Computed properties of TaNbMn2Fe2 (Pmma)

TaNbMn2Fe2 was modelled from NbMnFe (Imma) by making a 2 + 2 superlattice of Nb and Ta (001) planes.

How was it computed?
The geometry is from r2SCAN (VASP, 500 eV cutoff) under symmetry constraints. Values from PBEsol (VASP) and the machine-learned potential PET-OMat-S follow a separate relaxation.

Computing times, on virtual CPUs of a shared Intel Xeon server
Method | k-points | One run
r2SCAN (VASP) | 6×6×5 | not given
r2SCAN (GPAW) | 6×6×5 | 5.1 min on 8 CPUs
PBEsol (VASP) | 6×6×5 | not given
v2-sregTM (VASP) | 6×6×5 | not given
PET-OMat-S | n/a | under 1 s on 1 CPU
One run is the wall time to compute the 12-atom cell from scratch, at fixed geometry with those k-points, plus any analysis of its bands, orbitals and charges, which differs between methods.

The properties listed below are for a state with no moment on Fe or Mn. The formation energy's elemental references include antiferromagnetic fcc Mn. The density of states is a broadened average over interpolated bands, and can be 20% or more from the value at the Fermi level itself. The k-mesh alone can make changes of about 3% in the density of states, so its trend here is hardly resolved. A review of the runs doubts the formation energy from r2SCAN (VASP), as a missing or small moment may come from starting with too little spin, or none.

Where are the atoms?
The crystal is orthorhombic, Pmma (No. 51), with a = 4.667 Å, b = 4.846 Å, c = 6.714 Å. Its sites are Mn 2a (0, 0, 0), 2d (0, 1/2, 1/2); Fe 4k (1/4, 0.251, 0.249); Ta 2f (3/4, 1/2, 0.129); Nb 2e (1/4, 0, 0.627).

What is known of its stability?
At 0 K, PET-OMat-S finds no imaginary vibration in a supercell of 48 atoms. In r2SCAN it is unstable against its elements.

What does the calculation predict?
Formation energy (eV/atom): r2SCAN gives 0.159, PBEsol gives −0.228, PET-OMat-S gives −0.192
Volume per atom (Å³): r2SCAN gives 12.65, PBEsol gives 12.47, PET-OMat-S gives 13.01
Bulk modulus (GPa): PET-OMat-S gives 182
Density of states within 0.4 eV of E_F (states/eV per atom): r2SCAN gives 1.34, PBEsol gives 1.41

It has no band gap in r2SCAN, and the states at the Fermi level are mainly Fe d and Mn d.